Relaxed structures: Al5NPSb3

In Al5NPSb3, every Al atom was replaced by B or In. Each began in the structure of Al5NPSb3, and the atoms and the lattice relaxed within its symmetry.

Al5NPSb3 (Cm), unstable to distortion according to a learned potential, relaxed in r2SCAN (VASP):
{"group": "Cm", "cell": {"a": 21.344, "b": 3.983, "c": 5.488, "beta": 104.83}, "sites": [["Al", "2a", 0.0285, 0, 0.0798], ["Al", "2a", 0.1093, 0.5, 0.5147], ["Al", "2a", 0.1748, 0, 0.1681], ["Al", "2a", 0.2885, 0.5, 0.838], ["Al", "2a", 0.3992, 0, 0.4439], ["N", "2a", 0.107, 0, 0.3382], ["P", "2a", 0.1856, 0.5, 0.9288], ["Sb", "2a", 0.0148, 0.5, 0.7569], ["Sb", "2a", 0.2847, 0, 0.532], ["Sb", "2a", 0.4074, 0.5, 0.1496]]}

Al5NPSb3 (Cm), unstable to distortion according to a learned potential, relaxed in PBEsol (VASP):
{"group": "Cm", "cell": {"a": 21.425, "b": 3.94, "c": 5.434, "beta": 104.69}, "sites": [["Al", "2a", 0.0288, 0, 0.9731], ["Al", "2a", 0.11, 0.5, 0.7137], ["Al", "2a", 0.174, 0, 0.1828], ["Al", "2a", 0.2881, 0.5, 0.7317], ["Al", "2a", 0.3994, 0, 0.3463], ["N", "2a", 0.1075, 0, 0.8723], ["P", "2a", 0.1843, 0.5, 0.4435], ["Sb", "2a", 0.0162, 0.5, 0.2781], ["Sb", "2a", 0.284, 0, 0.0395], ["Sb", "2a", 0.4078, 0.5, 0.6689]]}

B5NPSb3 (Cm), unstable to distortion according to a learned potential, relaxed in PBEsol (VASP):
{"group": "Cm", "cell": {"a": 17.909, "b": 3.423, "c": 4.69, "beta": 105.09}, "sites": [["B", "2a", 0.0295, 0, 0.0764], ["B", "2a", 0.1102, 0.5, 0.5285], ["B", "2a", 0.1742, 0, 0.1618], ["B", "2a", 0.287, 0.5, 0.8334], ["B", "2a", 0.3995, 0, 0.4426], ["N", "2a", 0.1066, 0, 0.3219], ["P", "2a", 0.1877, 0.5, 0.9259], ["Sb", "2a", 0.0139, 0.5, 0.7611], ["Sb", "2a", 0.2859, 0, 0.539], ["Sb", "2a", 0.4055, 0.5, 0.1592]]}

In5NPSb3 (Cm), relaxed in PBEsol (VASP):
{"group": "Cm", "cell": {"a": 22.656, "b": 4.246, "c": 5.99, "beta": 105.26}, "sites": [["In", "2a", 0.023, 0, 0.0638], ["In", "2a", 0.1087, 0.5, 0.5182], ["In", "2a", 0.1787, 0, 0.1641], ["In", "2a", 0.2906, 0.5, 0.8374], ["In", "2a", 0.3992, 0, 0.4464], ["N", "2a", 0.1064, 0, 0.3449], ["P", "2a", 0.187, 0.5, 0.9277], ["Sb", "2a", 0.0144, 0.5, 0.7548], ["Sb", "2a", 0.2859, 0, 0.5369], ["Sb", "2a", 0.4062, 0.5, 0.1559]]}
